Relaxed structures: CaHf4S8

One point defect at a time was put into CaHf4S8: S vacancy (3-fold site); Hf vacancy (site 1 of 2); Hf vacancy (site 2 of 2). The perfect cell has 26 atoms. Its lattice was held, and the atoms relaxed.

A neutral S vacancy (3-fold site) in CaHf4S8 (R-3m), 26-atom cell, relaxed in r2SCAN:
{"group": "R3m", "cell": {"a": 7.226, "c": 39.906}, "sites": [["Ca", "3a", 0, 0, 0.4999], ["Ca", "3a", 0, 0, 0.9997], ["Hf", "3a", 0, 0, 0.2501], ["Hf", "3a", 0, 0, 0.7497], ["Hf", "9b", 0.0001, 0.5001, 0.7498], ["Hf", "9b", 0.1689, 0.3377, 0.584], ["S", "3a", 0, 0, 0.1196], ["S", "3a", 0, 0, 0.3801], ["S", "3a", 0, 0, 0.6196], ["S", "9b", 0.0016, 0.5008, 0.8794], ["S", "9b", 0.0029, 0.5014, 0.379], ["S", "9b", 0.1682, 0.3363, 0.454], ["S", "9b", 0.1696, 0.3393, 0.9544]]}

A neutral S vacancy (3-fold site) in CaHf4S8 (R-3m), 26-atom cell, relaxed in PBEsol:
{"group": "R3m", "cell": {"a": 7.12, "c": 39.653}, "sites": [["Ca", "3a", 0, 0, 0.4999], ["Ca", "3a", 0, 0, 0.9997], ["Hf", "3a", 0, 0, 0.2502], ["Hf", "3a", 0, 0, 0.7497], ["Hf", "9b", 0.0001, 0.5, 0.7497], ["Hf", "9b", 0.1668, 0.3337, 0.5842], ["S", "3a", 0, 0, 0.1201], ["S", "3a", 0, 0, 0.3793], ["S", "3a", 0, 0, 0.6204], ["S", "9b", 0.0022, 0.5011, 0.8789], ["S", "9b", 0.0044, 0.5022, 0.3784], ["S", "9b", 0.1687, 0.3374, 0.4544], ["S", "9b", 0.1699, 0.3398, 0.9548]]}

A neutral Hf vacancy (site 1 of 2) in CaHf4S8 (R-3m), 26-atom cell, relaxed in r2SCAN:
{"group": "R-3m", "cell": {"a": 7.226, "c": 39.906}, "sites": [["Ca", "6c", 0, 0, 0.244], ["Hf", "3a", 0, 0, 0], ["Hf", "9d", 0, 0.5, 0.5], ["Hf", "9e", 0, 0.5, 0], ["S", "6c", 0, 0, 0.1296], ["S", "6c", 0, 0, 0.3695], ["S", "18h", 0.0003, 0.5002, 0.8693], ["S", "18h", 0.0023, 0.5011, 0.6298]]}

A neutral Hf vacancy (site 1 of 2) in CaHf4S8 (R-3m), 26-atom cell, relaxed in PBEsol:
{"group": "R-3m", "cell": {"a": 7.12, "c": 39.653}, "sites": [["Ca", "6c", 0, 0, 0.2445], ["Hf", "3a", 0, 0, 0], ["Hf", "9d", 0, 0.5, 0.5], ["Hf", "9e", 0, 0.5, 0], ["S", "6c", 0, 0, 0.129], ["S", "6c", 0, 0, 0.3702], ["S", "18h", 0.0031, 0.5015, 0.6291], ["S", "18h", 0.0036, 0.5018, 0.1306]]}

A neutral Hf vacancy (site 2 of 2) in CaHf4S8 (R-3m), 26-atom cell, relaxed in r2SCAN:
{"group": "C2/m", "cell": {"a": 12.515, "b": 7.226, "c": 13.941, "beta": 107.41}, "sites": [["Ca", "4i", 0.2325, 0, 0.233], ["Hf", "2b", 0, 0.5, 0], ["Hf", "2c", 0, 0, 0.5], ["Hf", "2d", 0, 0.5, 0.5], ["Hf", "4e", 0.25, 0.25, 0], ["Hf", "4f", 0.25, 0.25, 0.5], ["S", "4i", 0.1271, 0.5, 0.8861], ["S", "4i", 0.1279, 0, 0.3891], ["S", "4i", 0.1306, 0.5, 0.3913], ["S", "4i", 0.1392, 0, 0.8917], ["S", "8j", 0.1203, 0.2492, 0.6113], ["S", "8j", 0.1209, 0.2603, 0.1083]]}

A neutral Hf vacancy (site 2 of 2) in CaHf4S8 (R-3m), 26-atom cell, relaxed in PBEsol:
{"group": "C2/m", "cell": {"a": 12.332, "b": 7.12, "c": 13.842, "beta": 107.28}, "sites": [["Ca", "4i", 0.2365, 0, 0.237], ["Hf", "2b", 0, 0.5, 0], ["Hf", "2c", 0, 0, 0.5], ["Hf", "2d", 0, 0.5, 0.5], ["Hf", "4e", 0.25, 0.25, 0], ["Hf", "4f", 0.25, 0.25, 0.5], ["S", "4i", 0.1259, 0.5, 0.8851], ["S", "4i", 0.1267, 0, 0.3873], ["S", "4i", 0.1299, 0.5, 0.3894], ["S", "4i", 0.138, 0, 0.8904], ["S", "8j", 0.1204, 0.2579, 0.1091], ["S", "8j", 0.1206, 0.2483, 0.6133]]}
